Computed properties of Ga2Sb2SeSTe4 (Imm2)

Ga2Sb2SeSTe4 was derived from BiSbSeTe2 (Imm2; itself made from Sb2Te3 by substitution) by replacing Bi by Ga, then replacing 50% of the Se by S in an ordered pattern.

Method
The geometry is from PBEsol (VASP, 450 eV cutoff) under symmetry constraints. Values from the machine-learned potential PET-OMat-S follow a separate relaxation.

Computing times, on virtual CPUs of a shared server
Method | k-points | One run
PBEsol (VASP) | 8×8×8 | 3.2 min on 4 CPUs
PET-OMat-S | n/a | under 1 s on 1 CPU
One run is the wall time to compute the 10-atom cell from scratch, at fixed geometry with those k-points, plus any analysis of its bands, orbitals and charges, which differs between methods.

A machine-learned potential finds that this structure, once disturbed, distorts and gains at least 23 meV per atom. The density of states is a broadened average over interpolated bands, and can be 20% or more from the value at the Fermi level itself. The formation energy's elemental references include the S8 molecule. The k-mesh alone can make changes of about 3% in the density of states, so its trend here is hardly resolved.

Properties
Method | Formation energy (eV/atom) | Volume per atom (Å³) | Density of states within 0.4 eV of E_F (states/eV per atom)
PBEsol | −0.103 | 26.05 | 0.37
PET-OMat-S | −0.085 | 27.62 | n/a

It has no band gap in PBEsol.

Stability
At 0 K, PET-OMat-S finds it unstable, with imaginary vibration at the zone centre (down to 109i cm⁻¹).

Structure
{"space_group": "Imm2 (No. 44)", "abc_angstrom": [4.097, 5.982, 21.261], "angles": [90, 90, 90], "sites": [["S", "2a", 0, 0, 0.308], ["Se", "2b", 0.5, 0, 0.0031], ["Sb", "2b", 0.5, 0, 0.3905], ["Sb", "2b", 0.5, 0, 0.2044], ["Te", "2a", 0, 0, 0.8878], ["Te", "2a", 0, 0, 0.1046], ["Te", "2a", 0, 0, 0.6993], ["Te", "2a", 0, 0, 0.504], ["Ga", "2b", 0, 0.5, 0.0992], ["Ga", "2b", 0, 0.5, 0.2991]]}